Relaxed structures: B2NP

Hydrostatic pressure was applied to B2NP. The atoms and the lattice relaxed at each pressure.

B2NP (P-4m2), relaxed in r2SCAN-L (VASP):
{"group": "P-4m2", "cell": {"a": 2.907, "c": 8.179}, "sites": [["B", "1a", 0, 0, 0], ["B", "1d", 0, 0, 0.5], ["B", "2f", 0.5, 0.5, 0.2087], ["N", "2g", 0, 0.5, 0.1024], ["P", "2g", 0, 0.5, 0.644]]}

B2NP (P-4m2), relaxed in LAK (VASP):
{"group": "P-4m2", "cell": {"a": 2.918, "c": 8.212}, "sites": [["B", "1a", 0, 0, 0], ["B", "1d", 0, 0, 0.5], ["B", "2f", 0.5, 0.5, 0.21], ["N", "2g", 0, 0.5, 0.1031], ["P", "2g", 0, 0.5, 0.6432]]}

B2NP (P-4m2), at 2 GPa, relaxed in r2SCAN (VASP):
{"group": "P-4m2", "cell": {"a": 2.896, "c": 8.143}, "sites": [["B", "1a", 0, 0, 0], ["B", "1d", 0, 0, 0.5], ["B", "2f", 0.5, 0.5, 0.2082], ["N", "2g", 0, 0.5, 0.1023], ["P", "2g", 0, 0.5, 0.6439]]}

B2NP (P-4m2), at 2 GPa, relaxed in PBEsol (VASP):
{"group": "P-4m2", "cell": {"a": 2.883, "c": 8.138}, "sites": [["B", "1a", 0, 0, 0], ["B", "1d", 0, 0, 0.5], ["B", "2f", 0.5, 0.5, 0.2062], ["N", "2g", 0, 0.5, 0.1018], ["P", "2g", 0, 0.5, 0.6446]]}

B2NP (P-4m2), at 2 GPa, relaxed in r2SCAN-L (VASP):
{"group": "P-4m2", "cell": {"a": 2.899, "c": 8.157}, "sites": [["B", "1a", 0, 0, 0], ["B", "1d", 0, 0, 0.5], ["B", "2f", 0.5, 0.5, 0.2085], ["N", "2g", 0, 0.5, 0.1023], ["P", "2g", 0, 0.5, 0.6441]]}

B2NP (P-4m2), at 2 GPa, relaxed in LAK (VASP):
{"group": "P-4m2", "cell": {"a": 2.909, "c": 8.19}, "sites": [["B", "1a", 0, 0, 0], ["B", "1d", 0, 0, 0.5], ["B", "2f", 0.5, 0.5, 0.2098], ["N", "2g", 0, 0.5, 0.1031], ["P", "2g", 0, 0.5, 0.6432]]}

B2NP (P-4m2), at 4 GPa, relaxed in r2SCAN (VASP):
{"group": "P-4m2", "cell": {"a": 2.888, "c": 8.122}, "sites": [["B", "1a", 0, 0, 0], ["B", "1d", 0, 0, 0.5], ["B", "2f", 0.5, 0.5, 0.208], ["N", "2g", 0, 0.5, 0.1023], ["P", "2g", 0, 0.5, 0.6439]]}

B2NP (P-4m2), at 4 GPa, relaxed in PBEsol (VASP):
{"group": "P-4m2", "cell": {"a": 2.876, "c": 8.117}, "sites": [["B", "1a", 0, 0, 0], ["B", "1d", 0, 0, 0.5], ["B", "2f", 0.5, 0.5, 0.206], ["N", "2g", 0, 0.5, 0.1018], ["P", "2g", 0, 0.5, 0.6446]]}

B2NP (P-4m2), at 4 GPa, relaxed in r2SCAN-L (VASP):
{"group": "P-4m2", "cell": {"a": 2.89, "c": 8.136}, "sites": [["B", "1a", 0, 0, 0], ["B", "1d", 0, 0, 0.5], ["B", "2f", 0.5, 0.5, 0.2083], ["N", "2g", 0, 0.5, 0.1023], ["P", "2g", 0, 0.5, 0.6441]]}

B2NP (P-4m2), at 4 GPa, relaxed in LAK (VASP):
{"group": "P-4m2", "cell": {"a": 2.901, "c": 8.168}, "sites": [["B", "1a", 0, 0, 0], ["B", "1d", 0, 0, 0.5], ["B", "2f", 0.5, 0.5, 0.2096], ["N", "2g", 0, 0.5, 0.103], ["P", "2g", 0, 0.5, 0.6433]]}

B2NP (P-4m2), at 6 GPa, relaxed in r2SCAN (VASP):
{"group": "P-4m2", "cell": {"a": 2.88, "c": 8.102}, "sites": [["B", "1a", 0, 0, 0], ["B", "1d", 0, 0, 0.5], ["B", "2f", 0.5, 0.5, 0.2078], ["N", "2g", 0, 0.5, 0.1022], ["P", "2g", 0, 0.5, 0.644]]}

B2NP (P-4m2), at 6 GPa, relaxed in PBEsol (VASP):
{"group": "P-4m2", "cell": {"a": 2.868, "c": 8.097}, "sites": [["B", "1a", 0, 0, 0], ["B", "1d", 0, 0, 0.5], ["B", "2f", 0.5, 0.5, 0.2058], ["N", "2g", 0, 0.5, 0.1017], ["P", "2g", 0, 0.5, 0.6446]]}

B2NP (P-4m2), at 6 GPa, relaxed in r2SCAN-L (VASP):
{"group": "P-4m2", "cell": {"a": 2.882, "c": 8.115}, "sites": [["B", "1a", 0, 0, 0], ["B", "1d", 0, 0, 0.5], ["B", "2f", 0.5, 0.5, 0.2081], ["N", "2g", 0, 0.5, 0.1022], ["P", "2g", 0, 0.5, 0.6442]]}

B2NP (P-4m2), at 6 GPa, relaxed in LAK (VASP):
{"group": "P-4m2", "cell": {"a": 2.893, "c": 8.147}, "sites": [["B", "1a", 0, 0, 0], ["B", "1d", 0, 0, 0.5], ["B", "2f", 0.5, 0.5, 0.2094], ["N", "2g", 0, 0.5, 0.103], ["P", "2g", 0, 0.5, 0.6433]]}
